Tetragonal LiInO2 from first principles

This crystal was derived from CuGaO2 (P4mm; itself made from SnO by substitution) by replacing Ga by In, then replacing Cu by Li.

Method
PBE: plane-wave DFT (VASP), gave the structure
SevenNet-l3i5: machine-learned potential, relaxed for itself

Computing times, on virtual CPUs of a shared server
Method | k-points | One run
PBE (VASP) | 10×10×12 | 58 s on 1 CPU
SCAN (VASP) | 10×10×12 | 16 min on 1 CPU
SevenNet-l3i5 | n/a | under 1 s on 1 CPU
One run is the wall time to compute the 4-atom cell from scratch, at fixed geometry with those k-points, plus any analysis of its bands, orbitals and charges, which differs between methods.

A machine-learned potential finds that this structure, once disturbed, distorts and gains at least 204 meV per atom. The density of states is a broadened average over interpolated bands, and can be 20% or more from the value at the Fermi level itself. The orbitals' densities at the program's own Fermi level add up to more than the PBE density of states. Two such values in three are over 10% too low, and some by half.

Structure
data_LiInO2
_symmetry_space_group_name_H-M 'P4/mmm'
_symmetry_Int_Tables_number 123
_cell_length_a 3.804
_cell_length_b 3.804
_cell_length_c 2.937
_cell_angle_alpha 90
_cell_angle_beta 90
_cell_angle_gamma 90
loop_
_atom_site_label
_atom_site_fract_x
_atom_site_fract_y
_atom_site_fract_z
O1 0 0.5 0
Li1 0 0 0
In1 0.5 0.5 0.5

Stability
At 0 K, PBE finds it unstable, with imaginary vibration at the zone centre (down to 396i cm⁻¹).

Properties
Formation energy (eV/atom): PBE gives −1.354, SevenNet-l3i5 gives −1.342
Volume per atom (Å³): PBE gives 10.62, SevenNet-l3i5 gives 10.60
Density of states at E_F (states/eV per atom): PBE gives 0.07
Highest phonon at Γ (cm⁻¹): PBE gives 629, SevenNet-l3i5 gives 665

It has no band gap in PBE, and the states at the Fermi level are mainly O p.

Experiment
A sample of this composition has been made, with a cell that fits I41/amd (Glaum et al., 1991).